Ga4B2P5Sb (P3m1)

The starting structure is that of GaP (F-43m), with 1/3 of the Ga replaced by B and 1/6 of the P replaced by Sb in one ordered arrangement.

Method
VASP relaxed the cell in r2SCAN, with PBE PAW potentials (B, P, Ga_d, Sb), a 520 eV cutoff, Gaussian smearing of 0.1 eV. A copy was also relaxed with PBEsol (VASP) and the machine-learned potential PET-OMat-S.

Computing times, on virtual CPUs of a shared Intel Xeon server
Method | k-points | One run
r2SCAN (VASP) | 9×9×2 | 6.1 min on 2 CPUs
PBEsol (VASP) | 9×9×2 | 3.7 min on 1 CPU
rMS-RPBEl (VASP) | 9×9×2 | 5.6 min on 2 CPUs
LAK (VASP) | 9×9×2 | 26 min on 2 CPUs
M06-SX (VASP) | 8×8×2 | 22 min on 16 CPUs
HSE06 (VASP) | 8×8×2 | 18 min on 16 CPUs
PET-OMat-S | n/a | under 1 s on 1 CPU
One run is the wall time to compute the 12-atom cell from scratch, at fixed geometry with those k-points, plus any analysis of its bands, orbitals and charges, which differs between methods. M06-SX (VASP) takes its exact exchange from every second k-point along each axis. HSE06 (VASP) takes its exact exchange from every second k-point along each axis.

The formation energy's elemental references include orthorhombic P. The density of states is a broadened average over interpolated bands, and can be 20% or more from the value at the Fermi level itself.

Structure
The crystal is trigonal (P3m1). Its primitive cell in fractional coordinates:
a, b, c = 3.712, 3.712, 18.561 Å; α, β, γ = 90°, 90°, 120°
B 0.6667 0.3333 0.3457
B 0 0 0.4823
P 0 0 0.1417
P 0.3333 0.6667 0.3146
P 0.6667 0.3333 0.4508
P 0 0 0.5883
P 0.6667 0.3333 0.9693
Ga 0 0 0.016
Ga 0.3333 0.6667 0.1883
Ga 0.3333 0.6667 0.6329
Ga 0.6667 0.3333 0.8452
Sb 0.3333 0.6667 0.775

Properties
Method | Formation energy (eV/atom) | Volume per atom (Å³) | Bulk modulus (GPa) | Density of states within 0.4 eV of E_F (states/eV per atom)
r2SCAN | −0.141 | 18.46 | n/a | 0.11
PBEsol | −0.068 | 18.21 | n/a | 0.13
PET-OMat-S | −0.080 | 18.73 | 83 | n/a

It has no band gap in r2SCAN. It has none in M06-SX or HSE06 either.

Stability
At 0 K, PET-OMat-S finds no imaginary vibration in a supercell of 48 atoms.